Relaxed structures: ScTaO4

In ScTaO4, every Sc atom was replaced by Al or La. Each began in the structure of ScTaO4, and the atoms and the lattice relaxed within its symmetry.

AlTaO4 (Cmc21), unstable to distortion according to a learned potential, relaxed in PBE (VASP):
{"group": "Cmc2_1", "cell": {"a": 3.635, "b": 16.122, "c": 5.018}, "sites": [["Al", "4a", 0, 0.2423, 0.0005], ["O", "4a", 0, 0.1268, 0.8885], ["O", "4a", 0, 0.2633, 0.3722], ["O", "4a", 0, 0.3526, 0.9422], ["O", "4a", 0, 0.4884, 0.595], ["Ta", "4a", 0, 0.4118, 0.2682]]}

AlTaO4 (Cmc21), held on the lattice of ScTaO4, relaxed in PBE (VASP):
{"group": "Cmc2_1", "cell": {"a": 3.751, "b": 15.917, "c": 5.265}, "sites": [["Al", "4a", 0, 0.2414, 0.9999], ["O", "4a", 0, 0.1254, 0.8787], ["O", "4a", 0, 0.2636, 0.3662], ["O", "4a", 0, 0.353, 0.9573], ["O", "4a", 0, 0.4871, 0.5963], ["Ta", "4a", 0, 0.4124, 0.2682]]}
